Magnetic moments of NaFeS2O8 (P-3m1)

The starting structure is that of TlCrS2O8 (P321), with Cr replaced by Fe, and Tl replaced by Na.

VASP relaxed the atoms and the lattice in PBE+U, with PBE PAW potentials (O, Na_pv, S, Fe_pv), a 520 eV cutoff, Gaussian smearing of 0.05 eV, U = 5.3 eV on Fe d and 5×5×5 k-points along the computed cell's own vectors. r2SCAN was run once at that geometry, with no U, from the same starting spins. The spins are collinear and spin–orbit coupling is left out, so no moment has an orbital part. An atom's moment is the part within a sphere round it, so the atoms' moments needn't add up to the cell's. In a test, such moments on V to Ni lay typically 0.2 to 0.4 μB from measured ordered moments. In a test, a search of spin orders like the one below ended with antiparallel spins for three in four known antiferromagnets, and with parallel ones for seven in eight ferromagnets.

Computing times, on virtual CPUs of a shared Intel Xeon server
Method | k-points | Work | Runs | Total CPU time
PBE+U (VASP) | 5×5×5 | 1 cell of 24 atoms, relaxed | 8 | 3.5 h
r2SCAN (VASP) | 5×5×5 | 1 cell of 24 atoms, fixed geometry | 1 | 98 min
A total includes any relaxation, mostly from another method's geometry, and further runs for band edges, spin states, other properties or references, whose cells and meshes can differ.

A machine-learned potential finds that the relaxed structure, once disturbed, distorts and gains about 30 meV per atom or more. The atoms moved far, or the cell changed much in shape, as it relaxed. So its bonds may not be those of the starting structure. The PBE+U formation energy is against the pure elements, each relaxed by the same method but with no U on Fe. It includes the fitted corrections of Wang et al. (2021) that the Materials Project uses: −0.687 eV for each O and −2.256 eV for each Fe. In a test on known compounds, such values lay typically 0.05 eV per atom from measured enthalpies, and over 0.18 in one case of ten. It doesn't show whether the crystal is stable against other compounds.

Property | Method and value
Net spin moment of the 24-atom cell | PBE+U gives 0.00 μB, r2SCAN gives 0.00 μB
Formation energy | PBE+U gives −1.916 eV/atom
Volume | PBE+U gives 13.25 Å³ per atom

In PBE+U the state given has antiparallel spins that cancel, and a gap at the computed k-points. Its spins started with sizes of 5 μB on Fe. The cell was doubled to hold this order. The crystal was first relaxed from a start with parallel spins, and two other patterns of signs were then tried at that geometry. The lower lay 10 meV per atom of Fe below the first state, so it was relaxed in its turn and is the one given. The first had parallel spins, with a net moment of 10.00 μB for this cell. An order that wasn't tried may lie lower. The relaxation kept the symmetry of the atoms and their starting spins. Any distortions of under 0.02 Å were then averaged out. The crystal started in the space group P321 and ended in P-3m1. That change may belong to this one state at 0 K, and need not be seen in a sample.

The crystal is trigonal (P-3m1). Its 24-atom cell in extended XYZ format, in Å:
24
Lattice="-5.1527 0 0 2.5763 -4.4623 -6.917 2.5763 -4.4623 6.917" pbc="T T T"
O 0 -7.355 1.247
O 1.217 -5.247 1.247
O -1.217 -3.677 -1.247
O -1.217 -5.247 1.247
O 0 -1.57 -1.247
O 1.217 -3.677 -1.247
O 0 -5.95 3.207
O 0 -2.975 -3.207
O -2.576 -2.893 1.247
O 1.217 -5.247 -5.671
O -1.217 -3.677 5.671
O -1.217 -5.247 -5.671
O 2.576 -6.032 -1.247
O 1.217 -3.677 5.671
O 0 -5.95 -3.71
O 0 -2.975 3.71
Na 2.576 -4.462 -3.459
Na 2.576 -4.462 3.459
S 0 -5.95 1.758
S 0 -2.975 -1.758
S -2.576 -1.487 1.758
S 2.576 -7.437 -1.758
Fe 0 0 0
Fe 2.576 -4.462 0

Spin moments in μB, in the same order of atoms:
PBE+U: 0.05 −0.06 −0.06 −0.06 0.05 −0.06 −0.01 −0.01 −0.05 0.06 0.06 0.06 −0.05 0.06 0.01 0.01 0.00 0.00 0.00 0.00 0.00 0.00 4.36 −4.36
r2SCAN: 0.07 −0.08 −0.08 −0.08 0.07 −0.08 −0.02 −0.02 −0.07 0.08 0.08 0.08 −0.07 0.08 0.02 0.02 0.00 0.00 −0.01 −0.01 0.01 0.01 4.20 −4.20